Relaxed structures from a DFT study of interstitial Si in InSb (F-43m)

They can include metastable forms and reference structures, such as a clean host or a free molecule. Learned potentials proposed many of the starting structures, and made any amorphous part.

A periodic cell (In27Sb27Si, charge +2), relaxed in r2SCAN+rVV10:
55
Lattice="9.7811 0 -9.7811 0 9.7811 -9.7811 9.7811 9.7811 0" pbc="T T T"
Sb 14.696 14.648 -17.956
Sb 11.447 11.402 -17.925
Sb 17.929 17.885 -17.933
In 13.039 9.765 -16.276
Sb 11.423 8.14 -14.661
Sb 14.696 11.402 -14.693
Sb 17.955 14.65 -14.696
Sb 11.429 14.677 -14.656
Sb 14.659 17.903 -14.663
Sb 8.154 11.399 -14.634
In 9.793 3.273 -13.036
In 6.637 6.521 -13.039
In 9.809 9.766 -13.044
In 16.278 9.76 -13.038
In 13.046 12.943 -13.039
Si 13.047 16.368 -13.026
Sb 17.921 11.405 -11.453
Sb 11.413 4.892 -11.414
Sb 14.66 8.137 -11.424
Sb 8.176 8.182 -11.387
Sb 4.917 11.436 -11.384
Sb 11.391 11.405 -11.389
Sb 8.133 14.648 -11.392
Sb 14.658 14.682 -11.431
Sb 11.414 17.907 -11.423
In 13.033 3.271 -9.79
In 9.793 6.51 -9.792
In 6.532 9.791 -9.771
In 13.045 9.761 -9.807
In 9.777 13.042 -9.772
In 9.7 0.061 -9.709
In 6.563 3.198 -9.737
In 3.265 6.519 -9.67
Sb 8.15 4.916 -8.15
Sb 11.393 8.175 -8.172
Sb 14.631 11.402 -8.159
Sb 4.914 8.18 -8.128
Sb 8.154 11.419 -8.149
Sb 11.39 14.651 -8.129
In 6.587 0.055 -6.594
In 9.739 3.202 -6.558
In 13.041 6.511 -6.628
In 3.269 3.274 -6.508
In 0.022 6.522 -6.5
In 6.512 6.513 -6.507
In 9.779 9.788 -6.53
In 6.53 13.04 -6.527
Sb 4.891 4.892 -4.888
Sb 8.131 8.181 -4.914
Sb 11.385 11.437 -4.918
In 3.261 0.119 -3.26
In 6.512 3.271 -3.266
In 3.26 6.505 -3.261
In 9.674 6.515 -3.267
In 6.503 6.518 -0.025

A periodic cell (In27Sb27Si, charge +4), relaxed in r2SCAN+rVV10:
55
Lattice="9.7811 0 -9.7811 0 9.7811 -9.7811 9.7811 9.7811 0" pbc="T T T"
Sb 18.002 18.068 -18.082
Sb 11.257 11.311 -18.037
Sb 14.704 14.623 -18
In 12.979 9.788 -16.258
In 9.74 6.608 -16.245
Sb 14.889 17.875 -14.958
Sb 11.422 14.552 -14.909
Sb 14.694 11.425 -14.679
Sb 17.941 14.62 -14.675
Sb 11.397 8.16 -14.625
Sb 8.111 11.423 -14.629
In 6.582 6.559 -13.121
In 3.72 9.571 -13.061
In 12.933 12.968 -13.147
In 9.961 16.037 -13.057
In 13.004 6.553 -12.97
In 9.747 9.779 -13.043
In 16.291 9.876 -12.902
In 6.544 13.029 -12.922
In 9.707 3.315 -12.847
Sb 14.327 14.965 -11.694
Sb 12.258 17.149 -11.556
Sb 8.129 8.153 -11.425
Sb 14.644 8.189 -11.387
Sb 11.362 11.415 -11.434
Sb 8.194 14.686 -11.352
Sb 11.379 4.949 -11.327
Sb 4.914 11.392 -11.304
Sb 17.625 11.719 -11.078
In 12.962 3.24 -9.791
In 16.29 6.559 -9.822
In 6.624 9.809 -9.751
In 12.961 9.788 -9.81
In 9.777 13.003 -9.767
Si 9.434 0.343 -9.701
In 9.729 6.592 -9.746
In 6.018 3.726 -9.536
In 3.28 6.523 -9.019
Sb 8.06 5.021 -8.085
Sb 11.42 8.143 -8.142
Sb 8.21 11.399 -8.064
Sb 14.455 11.463 -8.098
Sb 5.106 8.271 -7.906
Sb 11.28 14.51 -7.902
In 6.593 0.188 -6.68
In 9.612 3.2 -6.612
In 13.088 6.483 -6.622
In 9.866 9.775 -6.483
In 6.521 13.045 -6.539
In 3.215 3.223 -6.247
In 6.552 6.518 -6.232
Sb 4.869 4.863 -4.707
Sb 8.313 8.197 -4.68
Sb 11.411 11.162 -4.53
In 10.059 9.499 -2.483

A periodic cell (In27Sb27Si), relaxed in r2SCAN+rVV10:
55
Lattice="9.7811 0 -9.7811 0 9.7811 -9.7811 9.7811 9.7811 0" pbc="T T T"
In 9.854 9.832 -19.491
In 13.085 13.114 -19.504
In 16.409 16.396 -19.516
Sb 11.471 11.477 -17.88
Sb 18.024 17.987 -17.853
Sb 14.715 14.725 -17.848
In 6.602 9.859 -16.257
In 13.098 9.851 -16.264
In 9.841 13.104 -16.266
Si 13.936 13.921 -15.409
Sb 18.057 14.648 -14.7
Sb 14.684 18.056 -14.65
Sb 11.484 8.213 -14.614
Sb 8.22 11.474 -14.62
Sb 14.725 11.482 -14.631
Sb 11.495 14.716 -14.633
In 15.503 15.48 -13.816
In 9.871 3.304 -12.976
In 13.1 6.565 -12.993
In 9.584 9.576 -13.012
In 3.298 9.866 -12.955
In 6.564 13.08 -12.999
In 16.406 9.832 -12.942
In 9.829 16.387 -12.936
In 12.923 12.933 -12.743
Sb 7.743 7.796 -11.822
Sb 14.727 8.204 -11.356
Sb 11.222 11.235 -11.373
Sb 8.192 14.723 -11.367
Sb 11.455 4.976 -11.35
Sb 4.946 11.477 -11.34
Sb 18.015 11.483 -11.328
Sb 14.619 14.623 -11.271
Sb 11.49 17.983 -11.319
In 9.579 6.631 -9.986
In 6.567 9.591 -9.977
In 13.062 9.837 -9.752
In 9.819 13.06 -9.756
In 6.584 3.296 -9.684
In 3.302 6.567 -9.652
Sb 11.243 8.229 -8.315
Sb 8.198 11.254 -8.337
Sb 8.217 4.97 -8.111
Sb 4.963 8.209 -8.09
Sb 14.702 11.429 -8.107
Sb 11.452 14.665 -8.1
In 12.951 6.868 -6.607
In 6.83 12.953 -6.635
In 3.326 3.291 -6.457
In 0.12 6.571 -6.47
In 6.582 6.566 -6.465
In 9.81 9.844 -6.5
Sb 11.452 11.438 -4.857
Sb 4.947 4.938 -4.842
Sb 8.214 8.203 -4.835

A periodic cell (In27Sb27Si, charge -2), relaxed in r2SCAN+rVV10:
55
Lattice="9.7811 0 -9.7811 0 9.7811 -9.7811 9.7811 9.7811 0" pbc="T T T"
In 13.203 13.238 -19.491
In 16.441 16.423 -19.298
Sb 11.458 11.582 -17.986
Sb 18.086 18.374 -18.024
Sb 14.754 14.775 -17.748
In 19.454 16.488 -16.422
In 13.039 9.847 -16.297
In 16.312 12.989 -16.212
In 13.147 16.35 -16.063
In 16.207 19.116 -16.105
Sb 11.514 14.356 -14.837
Sb 11.391 8.194 -14.682
Sb 8.029 11.344 -14.709
Sb 17.84 14.862 -14.742
Sb 14.836 11.251 -14.538
Sb 14.349 18.146 -14.244
In 9.763 15.889 -13.301
In 9.742 3.513 -13.149
In 13.066 6.649 -12.989
In 9.75 9.831 -13.04
In 13.136 12.927 -12.994
In 16.153 16.352 -13.044
Sb 12.015 17.385 -12.291
Sb 11.458 4.963 -11.393
Sb 8.128 8.146 -11.416
Sb 11.435 11.357 -11.358
Sb 4.861 11.461 -11.386
Sb 8.082 14.652 -11.356
Sb 14.743 8.155 -11.273
Sb 18.128 11.646 -11.286
Sb 14.723 14.571 -11.333
In 12.951 16.267 -9.889
In 9.812 6.582 -9.761
In 6.497 9.791 -9.783
In 9.775 13.013 -9.783
In 13.091 9.808 -9.66
In 6.493 3.201 -9.627
Sb 4.778 8.164 -8.234
Sb 8.129 4.958 -8.139
Sb 11.481 8.108 -8.06
Sb 8.148 11.389 -8.12
Sb 11.34 14.715 -8.143
Sb 14.74 11.333 -7.939
In 9.633 3.165 -6.573
In 6.436 6.589 -6.567
In 3.256 3.313 -6.521
In 9.819 9.765 -6.494
Sb 4.859 4.964 -4.871
Sb 8.194 8.065 -4.924
Sb 11.347 11.516 -4.868
In 6.487 3.262 -3.289
In 6.819 9.672 -2.999
In 2.333 0.658 -2.357
In 9.197 8.184 -1.329
Si 0.594 0.588 -0.422

A periodic cell (In27Sb27Si, charge -1, atomic moments summing to 0.5 μB), relaxed in r2SCAN+rVV10:
55
Lattice="9.7811 0 -9.7811 0 9.7811 -9.7811 9.7811 9.7811 0" pbc="T T T"
In 9.865 9.888 -19.483
In 13.131 13.144 -19.477
Sb 11.488 11.517 -17.856
Sb 18.011 18.011 -17.895
Sb 14.8 14.74 -17.842
In 6.606 9.865 -16.265
In 13.098 9.856 -16.245
In 9.863 13.144 -16.216
Si 13.891 13.923 -15.452
Sb 18.076 14.675 -14.707
Sb 11.465 8.212 -14.623
Sb 8.23 11.472 -14.621
Sb 14.714 11.521 -14.634
Sb 14.778 18.071 -14.561
Sb 11.499 14.737 -14.548
In 15.48 15.412 -13.849
In 9.871 3.311 -12.996
In 13.084 6.558 -13.004
In 9.583 9.576 -12.99
In 3.29 9.87 -12.96
In 16.377 9.863 -12.977
In 6.555 13.063 -13.005
In 12.926 12.885 -12.718
Sb 7.748 7.779 -11.807
Sb 14.715 8.217 -11.386
Sb 8.185 14.714 -11.382
Sb 11.467 4.954 -11.344
Sb 11.207 11.219 -11.329
Sb 4.939 11.472 -11.332
Sb 18.002 11.495 -11.345
Sb 14.607 14.641 -11.27
Sb 11.446 18.009 -11.339
In 9.596 6.619 -9.966
In 6.575 9.588 -9.971
In 9.808 13.061 -9.757
In 6.563 3.301 -9.695
In 3.271 6.59 -9.693
In 13.041 9.795 -9.737
Sb 11.303 8.144 -8.26
Sb 8.23 11.236 -8.345
Sb 8.213 4.947 -8.102
Sb 4.936 8.212 -8.102
Sb 14.691 11.417 -8.117
Sb 11.445 14.68 -8.12
In 6.862 12.913 -6.615
In 3.306 3.286 -6.482
In 0.097 6.592 -6.511
In 6.558 6.557 -6.487
In 13.048 6.856 -6.516
In 9.832 9.805 -6.529
Sb 4.933 4.923 -4.852
Sb 8.18 8.219 -4.863
Sb 11.446 11.429 -4.875
In 9.771 6.622 -3.169
In 6.624 6.619 -0.007

A periodic cell (In27Sb27Si, charge +1, atomic moments summing to 0.5 μB), relaxed in r2SCAN+rVV10:
55
Lattice="9.7811 0 -9.7811 0 9.7811 -9.7811 9.7811 9.7811 0" pbc="T T T"
Sb 14.682 14.638 -17.973
Sb 11.417 11.407 -17.912
Sb 17.923 17.869 -17.943
In 9.838 13.059 -16.237
Sb 11.418 8.15 -14.664
Sb 8.166 11.406 -14.66
Sb 14.691 11.393 -14.693
Sb 17.951 14.647 -14.686
Sb 14.678 17.928 -14.687
Sb 11.498 14.758 -14.595
In 6.622 6.533 -13.037
In 9.785 9.767 -13.04
In 13.053 12.949 -13.036
Si 13.095 16.496 -12.992
Sb 11.411 4.888 -11.413
Sb 14.659 8.145 -11.426
Sb 8.179 8.166 -11.374
Sb 4.917 11.421 -11.382
Sb 11.394 11.395 -11.396
Sb 17.914 11.397 -11.445
Sb 8.119 14.638 -11.409
Sb 14.635 14.719 -11.443
Sb 11.399 17.927 -11.405
In 9.766 6.476 -9.769
In 6.539 9.784 -9.762
In 13.03 9.755 -9.795
In 9.777 13.043 -9.785
In 16.297 13.006 -9.789
In 9.69 0.063 -9.702
In 3.259 6.53 -9.674
Sb 11.373 8.159 -8.18
Sb 14.639 11.397 -8.171
Sb 8.159 4.838 -8.143
Sb 4.926 8.165 -8.123
Sb 8.155 11.427 -8.148
Sb 11.391 14.645 -8.125
In 6.604 0.064 -6.612
In 13.05 6.523 -6.633
In 3.269 3.255 -6.511
In 0.021 6.512 -6.494
In 6.532 6.474 -6.538
In 3.26 9.767 -6.518
In 9.768 9.777 -6.534
In 6.519 13.045 -6.528
Sb 4.887 4.887 -4.893
Sb 8.122 8.157 -4.931
Sb 11.382 11.424 -4.918
In 3.264 0.101 -3.258
In 6.506 3.244 -3.281
In 0.009 3.259 -3.252
In 3.257 6.508 -3.264
In 9.679 6.524 -3.26
In 6.51 9.755 -3.274
In 3.236 3.241 -0.01
In 6.492 6.498 -0.039

A periodic cell (In27Sb27Si, charge +3, atomic moments summing to 0.5 μB), relaxed in r2SCAN+rVV10:
55
Lattice="9.7811 0 -9.7811 0 9.7811 -9.7811 9.7811 9.7811 0" pbc="T T T"
Sb 11.238 11.302 -18.067
Sb 18 18.086 -18.088
Sb 14.689 14.637 -17.991
In 9.756 6.623 -16.274
In 12.961 9.799 -16.272
In 16.298 13.055 -16.31
Sb 11.439 14.489 -14.887
Sb 14.877 17.851 -14.916
Sb 14.672 11.431 -14.683
Sb 17.936 14.662 -14.685
Sb 11.389 8.176 -14.618
Sb 8.114 11.417 -14.614
In 6.573 6.543 -13.065
In 3.682 9.636 -13.113
In 13.011 13.012 -13.066
In 9.884 16.006 -13.145
In 13.004 6.569 -12.964
In 9.765 9.803 -13.009
In 9.685 3.337 -12.857
In 16.273 9.877 -12.914
In 6.54 13.04 -12.92
Sb 12.222 17.138 -11.777
Sb 14.478 14.868 -11.511
Sb 8.139 8.165 -11.402
Sb 14.632 8.209 -11.368
Sb 11.393 11.433 -11.401
Sb 11.373 4.957 -11.329
Sb 4.912 11.392 -11.31
Sb 8.194 14.686 -11.341
Sb 17.625 11.709 -11.116
Si 9.411 0.344 -9.753
In 12.96 3.242 -9.795
In 16.285 6.569 -9.816
In 12.973 9.804 -9.752
In 9.72 6.576 -9.722
In 6.602 9.799 -9.728
In 9.801 13.025 -9.739
In 6.113 3.584 -9.522
In 3.301 6.521 -9.264
Sb 8.064 4.999 -8.061
Sb 11.402 8.146 -8.116
Sb 8.198 11.415 -8.072
Sb 5.027 8.252 -7.957
Sb 14.47 11.449 -8.017
Sb 11.333 14.581 -7.948
In 6.594 0.134 -6.635
In 9.631 3.172 -6.611
In 13.059 6.476 -6.589
In 9.832 9.783 -6.467
In 6.525 6.548 -6.278
In 3.182 3.258 -6.236
Sb 4.872 4.887 -4.711
Sb 8.265 8.209 -4.689
Sb 11.365 11.226 -4.549
In 10.2 9.389 -2.418

A periodic cell (In27Sb27Si, charge +1, atomic moments summing to 0.4 μB), relaxed in r2SCAN+rVV10:
55
Lattice="9.7811 0 -9.7811 0 9.7811 -9.7811 9.7811 9.7811 0" pbc="T T T"
Sb 11.367 11.425 -17.874
Sb 14.7 14.703 -17.901
Sb 17.891 17.921 -17.947
In 16.317 13.066 -16.278
In 19.539 16.323 -16.318
In 13.049 9.778 -16.189
Sb 8.116 11.373 -14.692
Sb 14.686 11.448 -14.652
Sb 17.935 14.701 -14.664
Sb 14.673 17.926 -14.72
Sb 11.372 8.133 -14.648
Sb 11.397 14.716 -14.646
In 13.016 13.057 -13.052
In 16.283 16.322 -13.059
In 9.772 3.279 -13.046
In 13.026 6.537 -13.012
In 9.779 9.797 -13.031
In 9.88 16.41 -12.943
Sb 4.933 11.459 -11.455
Sb 11.394 4.898 -11.407
Sb 8.157 8.139 -11.44
Sb 14.66 8.17 -11.414
Sb 11.403 11.427 -11.419
Sb 17.899 11.449 -11.435
Sb 8.186 14.714 -11.418
Sb 14.659 14.687 -11.442
Sb 11.527 18.09 -11.315
In 9.782 6.539 -9.781
In 6.626 9.815 -9.784
In 13.022 9.791 -9.792
In 19.465 9.821 -9.771
In 9.779 13.055 -9.795
In 16.264 13.057 -9.804
In 13.054 16.266 -9.768
In 13.052 3.352 -9.732
Si 3.458 10.12 -9.607
Sb 8.124 4.899 -8.188
Sb 11.399 8.166 -8.158
Sb 14.642 11.433 -8.177
Sb 11.384 14.69 -8.156
Sb 4.907 8.175 -8.146
Sb 8.171 11.455 -8.125
In 16.26 9.783 -6.578
In 13.015 13.053 -6.55
In 6.571 6.501 -6.473
In 13.01 6.526 -6.536
In 9.766 9.772 -6.519
In 9.674 3.362 -6.424
Sb 4.838 4.916 -4.915
Sb 8.175 8.155 -4.855
Sb 11.377 11.447 -4.922
In 6.616 3.39 -3.375
In 13.073 9.833 -3.37
In 6.517 9.783 -3.266
In 6.503 6.518 -0.035

A periodic cell (In27Sb27Si, charge +1, atomic moments summing to 0.4 μB), relaxed in r2SCAN+rVV10:
55
Lattice="9.7811 0 -9.7811 0 9.7811 -9.7811 9.7811 9.7811 0" pbc="T T T"
Sb 11.386 11.393 -17.965
Sb 14.657 14.61 -17.979
Sb 17.906 17.902 -17.944
In 13.137 16.277 -16.306
Sb 11.367 8.118 -14.708
Sb 8.108 11.401 -14.704
Sb 14.635 11.369 -14.724
Sb 11.416 14.624 -14.659
Sb 17.905 14.639 -14.697
Sb 14.679 17.926 -14.659
In 9.734 9.755 -13.106
In 16.286 16.253 -13.053
In 16.176 9.817 -12.964
In 13.085 12.942 -12.985
In 13.024 19.532 -13.048
In 9.768 16.28 -12.936
Sb 11.388 4.845 -11.469
Sb 8.114 8.147 -11.46
Sb 14.621 8.062 -11.44
Sb 4.865 11.384 -11.431
Sb 11.345 11.364 -11.44
Sb 17.904 11.387 -11.405
Sb 8.092 14.617 -11.409
Sb 14.677 14.635 -11.403
Sb 11.415 17.926 -11.39
In 9.784 6.523 -9.885
In 13.103 9.825 -9.883
In 6.485 9.747 -9.813
In 19.53 9.755 -9.783
In 9.755 13.019 -9.788
In 6.506 16.271 -9.777
In 13.032 16.255 -9.792
In 6.562 3.272 -9.734
Sb 4.843 8.147 -8.182
Sb 11.425 8.134 -8.195
Sb 8.101 11.39 -8.191
Sb 14.67 11.399 -8.169
Sb 11.386 14.64 -8.174
Sb 8.187 4.955 -8.13
In 3.2 9.748 -6.554
In 13.01 13.006 -6.556
In 9.758 3.225 -6.546
In 6.433 6.51 -6.539
In 16.282 9.755 -6.545
In 9.768 9.857 -6.524
In 6.504 13.017 -6.539
In 9.752 16.262 -6.548
Si 10.04 6.822 -6.247
Sb 4.851 4.841 -4.921
Sb 8.091 8.133 -4.87
Sb 11.412 11.4 -4.878
In 6.478 3.227 -3.288
In 3.209 6.469 -3.328
In 9.729 13.003 -3.282
In 3.222 3.228 -0.043

A periodic cell (In64Sb64Si, charge +1, atomic moments summing to 0.5 μB), relaxed in r2SCAN+rVV10:
129
Lattice="-13.0415 0 13.0415 0 13.0415 13.0415 -13.0415 13.0415 0" pbc="T T T"
In -3.259 3.267 0.011
In -6.506 6.494 0.013
In -0.067 0.077 0.075
In -9.782 9.784 0.128
In -3.256 0.02 3.264
In -6.51 3.266 3.261
In -0.002 3.272 3.273
In -9.774 6.507 3.281
In -3.252 6.518 3.268
In -13.045 9.781 3.287
In -6.504 9.765 3.276
In -9.778 13.048 3.288
Sb -4.888 4.893 4.895
Sb -8.149 8.149 4.896
Sb -11.409 11.412 4.9
Sb -14.663 14.673 4.899
In -6.442 0.078 6.454
In -9.78 3.275 6.517
In -3.247 3.273 6.518
In -13.038 6.524 6.526
In -6.521 6.519 6.524
In -16.279 9.78 6.521
In -9.779 9.779 6.526
In -3.274 9.764 6.5
In -13.035 13.043 6.529
In -6.523 13.033 6.524
In -9.786 16.295 6.514
Sb -8.151 4.892 8.154
Sb -4.892 8.149 8.151
Sb -11.408 8.151 8.155
Sb -14.663 11.411 8.154
Sb -8.151 11.41 8.154
Sb -17.91 14.686 8.17
Sb -11.407 14.675 8.155
Sb -14.664 17.936 8.154
In -9.779 0.117 9.782
In -13.047 3.277 9.783
In -6.514 3.276 9.781
In -16.284 6.508 9.788
In -9.779 6.522 9.783
In -3.277 6.503 9.773
In -19.438 9.785 9.784
In -13.036 9.779 9.785
In -6.522 9.779 9.779
In -0.118 9.786 9.784
In -16.274 13.049 9.785
In -9.779 13.04 9.781
In -3.282 13.045 9.777
In -13.046 16.296 9.776
In -6.513 16.291 9.785
In -9.769 19.498 9.789
Sb -11.409 4.892 11.411
Sb -14.667 8.149 11.413
Sb -8.15 8.153 11.41
Sb -17.889 11.437 11.441
Sb -11.407 11.411 11.41
Sb -4.896 11.412 11.41
Sb -21.16 14.692 11.442
Sb -14.661 14.677 11.42
Sb -8.151 14.672 11.409
Sb -17.931 17.931 11.42
Sb -11.42 17.919 11.424
Sb -14.71 21.166 11.433
In -9.781 3.275 13.046
In -13.038 6.519 13.041
In -6.523 6.523 13.038
In -9.781 9.779 13.039
In -3.28 9.782 13.044
In -13.036 13.034 13.039
In -6.522 13.043 13.037
In -16.296 16.303 13.044
In -9.774 16.293 13.046
In -13.045 19.558 13.043
In -16.286 9.765 13.059
In -19.544 13.041 13.061
Sb -14.666 4.893 14.674
Sb -17.927 8.144 14.676
Sb -11.41 8.15 14.669
Sb -21.163 11.436 14.715
Sb -14.671 11.415 14.671
Sb -8.149 11.412 14.664
Sb -24.434 14.685 14.692
Sb -17.924 14.682 14.68
Sb -11.417 14.677 14.664
Sb -4.892 14.672 14.669
Sb -21.182 17.929 14.67
Sb -14.672 17.936 14.673
Sb -8.157 17.926 14.68
Sb -17.929 21.187 14.67
Sb -11.438 21.166 14.714
Sb -14.68 24.439 14.684
In -9.788 6.502 16.282
In -13.061 9.764 16.288
In -6.514 9.781 16.278
In -16.301 13.04 16.301
In -9.782 13.047 16.276
In -19.559 16.303 16.308
In -13.043 16.304 16.296
In -16.3 19.563 16.302
Sb -14.66 8.14 17.942
Sb -17.931 11.416 17.931
Sb -11.439 11.435 17.889
Sb -21.183 14.677 17.941
Sb -14.676 14.68 17.925
Sb -8.167 14.679 17.92
Sb -24.448 17.936 17.937
Sb -17.929 17.936 17.931
Sb -11.419 17.93 17.934
Sb -21.167 21.165 17.887
Sb -14.672 21.187 17.934
Sb -17.92 24.438 17.924
In -9.772 9.788 19.434
In -13.058 13.039 19.544
In -16.305 16.303 19.559
In -26.056 19.572 19.588
In -19.561 19.558 19.557
Sb -14.711 11.432 21.163
Sb -17.937 14.675 21.184
Sb -11.442 14.692 21.164
Sb -21.177 17.916 21.181
Sb -14.672 17.932 21.184
Sb -17.895 21.166 21.167
Sb -24.397 21.276 21.239
Sb -21.172 24.452 21.172
Si -22.772 23.031 22.869
Sb -14.684 14.679 24.436
Sb -17.924 17.925 24.447
Sb -21.203 21.249 24.446
Sb -24.47 24.452 24.473

A periodic cell (In64Sb64Si, charge +2), relaxed in r2SCAN+rVV10:
129
Lattice="-13.0415 0 13.0415 0 13.0415 13.0415 -13.0415 13.0415 0" pbc="T T T"
In -3.262 3.269 0.012
In -0.064 0.072 0.065
In -6.462 6.473 0.059
In -9.777 9.781 0.127
In -3.261 0.019 3.26
In -6.508 3.268 3.259
In -0.014 3.268 3.262
In -9.775 6.523 3.287
In -3.26 6.518 3.261
In -13.042 9.792 3.288
In -6.518 9.783 3.286
In -9.786 13.05 3.287
Sb -4.894 4.902 4.894
Sb -8.152 8.159 4.901
Sb -11.407 11.414 4.904
Sb -14.665 14.67 4.896
In -6.457 0.07 6.458
In -9.776 3.291 6.518
In -3.259 3.268 6.507
In -13.033 6.532 6.529
In -6.523 6.529 6.524
In -0.056 6.472 6.465
In -16.273 9.791 6.519
In -9.778 9.788 6.532
In -3.285 9.783 6.517
In -13.036 13.044 6.527
In -6.525 13.043 6.525
In -9.786 16.283 6.518
Sb -8.153 4.907 8.153
Sb -11.409 8.161 8.153
Sb -4.901 8.16 8.153
Sb -14.658 11.414 8.155
Sb -8.15 11.419 8.151
Sb -17.921 14.687 8.173
Sb -11.406 14.668 8.155
Sb -14.678 17.93 8.171
In -9.782 0.133 9.78
In -13.043 3.291 9.786
In -6.52 3.291 9.776
In -16.275 6.522 9.786
In -9.781 6.537 9.781
In -3.287 6.522 9.775
In -19.433 9.782 9.784
In -13.03 9.788 9.783
In -6.532 9.787 9.778
In -0.126 9.78 9.775
In -9.78 13.038 9.782
In -16.274 13.051 9.777
In -3.287 13.05 9.786
In -13.043 16.284 9.778
In -6.517 16.283 9.785
In -9.779 19.448 9.781
Sb -11.409 4.907 11.408
Sb -14.661 8.159 11.409
Sb -8.152 8.159 11.407
Sb -17.897 11.444 11.438
Sb -11.409 11.418 11.41
Sb -4.903 11.414 11.406
Sb -21.166 14.708 11.439
Sb -14.67 14.677 11.421
Sb -8.153 14.668 11.408
Sb -17.934 17.937 11.42
Sb -11.434 17.905 11.437
Sb -14.705 21.17 11.437
In -9.787 3.291 13.043
In -13.039 6.529 13.039
In -6.529 6.532 13.033
In -16.275 9.783 13.045
In -9.782 9.787 13.029
In -3.287 9.791 13.041
In -13.036 13.043 13.037
In -6.525 13.044 13.036
In -16.301 16.308 13.042
In -9.776 16.283 13.045
In -19.551 13.056 13.053
In -13.05 19.557 13.05
Sb -14.668 4.903 14.668
Sb -17.923 8.179 14.68
Sb -11.408 8.159 14.66
Sb -21.166 11.444 14.705
Sb -14.67 11.426 14.671
Sb -8.154 11.413 14.658
Sb -24.43 14.688 14.683
Sb -17.927 14.684 14.676
Sb -11.42 14.677 14.672
Sb -4.896 14.672 14.664
Sb -21.182 17.937 14.669
Sb -14.677 17.933 14.677
Sb -8.17 17.931 14.678
Sb -17.932 21.187 14.668
Sb -11.438 21.171 14.707
Sb -14.68 24.434 14.68
In -9.787 6.522 16.275
In -13.044 9.781 16.276
In -6.519 9.79 16.273
In -16.302 13.049 16.301
In -9.776 13.049 16.276
In -19.561 16.308 16.302
In -13.041 16.309 16.301
In -16.301 19.569 16.301
Sb -14.677 8.177 17.925
Sb -17.932 11.427 17.932
Sb -11.436 11.442 17.897
Sb -21.182 14.677 17.931
Sb -14.676 14.683 17.925
Sb -8.172 14.687 17.921
Sb -24.433 17.93 17.925
Sb -17.924 17.932 17.925
Sb -11.42 17.938 17.933
Sb -21.164 21.169 17.896
Sb -14.668 21.187 17.933
Sb -17.924 24.434 17.923
In -9.785 9.779 19.436
In -13.052 13.055 19.549
In -16.301 16.308 19.561
In -19.552 19.556 19.552
Sb -14.705 11.444 21.166
Sb -17.931 14.677 21.182
Sb -11.439 14.709 21.164
Sb -21.166 17.904 21.166
Sb -14.669 17.936 21.182
Sb -24.44 21.204 21.203
Sb -17.896 21.169 21.164
Sb -21.2 24.444 21.199
Si -22.82 22.866 22.828
Sb -14.682 14.688 24.431
Sb -17.925 17.931 24.432
Sb -21.2 21.206 24.443
Sb -24.447 24.445 24.446
